Relaxed structures: NbMo2Al

The amount of Ti in NbMo2Al was varied, by putting it in place of one Nb atom in cells of 32 and 16 atoms. In each cell the atoms and the lattice relaxed.

Ti substituting for Nb in NbMo2Al (Ama2), 12.5% Ti, relaxed in PBEsol (VASP):
32
Lattice="-5.0023 7.0332 0.005 -5.0023 -7.0332 -0.005 5.0023 0.005 7.0538" pbc="T T T"
Mo -3.753 -6.151 0.881
Mo -6.253 -0.901 0.888
Mo -1.251 -0.883 0.882
Mo -3.75 0.882 0.886
Al -3.764 -1.741 1.768
Al -6.253 1.738 1.77
Al -1.251 1.756 1.768
Al -3.739 5.292 1.773
Nb -3.759 -4.404 2.642
Ti -6.253 -2.621 2.65
Nb -1.251 -2.625 2.643
Nb -3.745 2.63 2.647
Mo -4.999 -0.003 3.518
Mo -2.5 0.006 3.516
Mo -0.001 0.006 3.516
Mo -2.505 7.03 3.523
Mo -1.251 -4.396 4.404
Mo -3.765 -2.625 4.409
Mo -1.251 2.635 4.401
Mo -3.739 4.408 4.414
Al -1.251 -1.772 5.287
Al -3.753 1.781 5.295
Al 1.252 1.781 5.295
Al -1.251 5.252 5.285
Nb -1.251 -6.142 6.171
Nb -3.756 -0.888 6.175
Nb 1.255 -0.888 6.175
Nb -1.251 0.894 6.18
Mo -2.505 -3.505 7.049
Mo 0.004 -3.505 7.049
Mo 2.502 -3.509 7.048
Mo -0.001 3.525 7.053

Ti substituting for Nb in NbMo2Al (Ama2), 25% Ti, relaxed in PBEsol (VASP):
16
Lattice="0 7.0246 0.0088 4.9917 -3.5167 -3.5305 -4.9917 -3.5167 -3.5305" pbc="T T T"
Mo 1.237 -6.15 -6.175
Al 1.259 -1.748 -5.282
Al -1.248 1.728 -5.3
Nb -1.248 -2.628 -4.402
Ti 3.744 -2.625 -4.403
Nb -3.748 2.615 -4.398
Nb 1.252 2.615 -4.398
Mo -2.497 0.004 -3.532
Mo 0.001 0.004 -3.532
Mo 2.496 -0.004 -3.539
Mo 3.744 2.624 -2.654
Mo 1.258 -2.633 -2.645
Mo -1.248 2.611 -2.635
Al 1.237 1.769 -1.752
Al -1.248 5.26 -1.753
Mo 0 3.513 -0.008

Ti substituting for Nb in NbMo2Al (Ama2), 25% Ti, relaxed in r2SCAN (VASP):
16
Lattice="0 7.0676 0.0067 5.0248 -3.5371 -3.5546 -5.0248 -3.5371 -3.5546" pbc="T T T"
Mo 1.242 -6.184 -6.22
Al 1.266 -1.757 -5.32
Al -1.256 1.74 -5.337
Nb -1.256 -2.64 -4.43
Ti 3.769 -2.638 -4.433
Nb -3.774 2.631 -4.429
Nb 1.261 2.631 -4.429
Mo -2.514 0.006 -3.555
Mo 0.001 0.006 -3.555
Mo 2.512 -0.004 -3.565
Mo 1.27 -2.647 -2.665
Mo -1.256 2.63 -2.66
Mo 3.769 2.636 -2.673
Al 1.246 1.781 -1.765
Al -1.256 5.292 -1.766
Mo 0.001 3.533 -0.01
